Trigonal CoNi3Fe2 from first principles

CoNi3Fe2 was built from CoNi3Cu2 (P3m1; itself made from Ni by substitution) by replacing Cu by Fe.

How was it computed?
The geometry is from PBEsol (VASP, 500 eV cutoff) under symmetry constraints. Single-point runs followed with r2SCAN (VASP). Values from the machine-learned potential MACE-MPA-0 follow a separate relaxation.

Computing times, on virtual CPUs of a shared Intel Xeon server
Method | k-points | One run
PBEsol (VASP) | 18×18×3 | 3.2 min on 4 CPUs
r2SCAN (VASP) | 18×18×3 | 12 min on 4 CPUs
MACE-MPA-0 | n/a | under 1 s on 1 CPU
One run is the wall time to compute the 6-atom cell from scratch, at fixed geometry with those k-points, plus any analysis of its bands, orbitals and charges, which differs between methods.

The density of states is a broadened average over interpolated bands, and can be 20% or more from the value at the Fermi level itself. The spins were started parallel, and another order may lie lower.

Where are the atoms?
The crystal is trigonal (P3m1). Its primitive cell in extended XYZ format, in Å:
6
Lattice="1.2302 0 2.1308 1.2302 0 -2.1308 0 12.2006 0" pbc="T T T"
Co 1.23 8.156 -0.71
Ni 0 12.17 0
Ni 1.23 10.138 0.71
Ni 0 6.144 0
Fe 1.23 4.115 0.71
Fe 1.23 1.979 -0.71

What does the calculation predict?
Property | PBEsol | MACE-MPA-0 | r2SCAN
Formation energy (eV/atom) | 0.029 | 0.049 | n/a
Spin moment per atom (μB) | 1.41 | n/a | 1.55
Volume per atom (Å³) | 10.66 | 11.38 | n/a
Bulk modulus (GPa) | n/a | 178 | n/a
Density of states at E_F (states/eV per atom) | 1.11 | n/a | 0.86

It has no band gap in PBEsol, and the states at the Fermi level are mainly Ni d and Fe d.

What is known of its stability?
At 0 K, MACE-MPA-0 finds no imaginary vibration at the zone centre. In PBEsol it is unstable against its elements.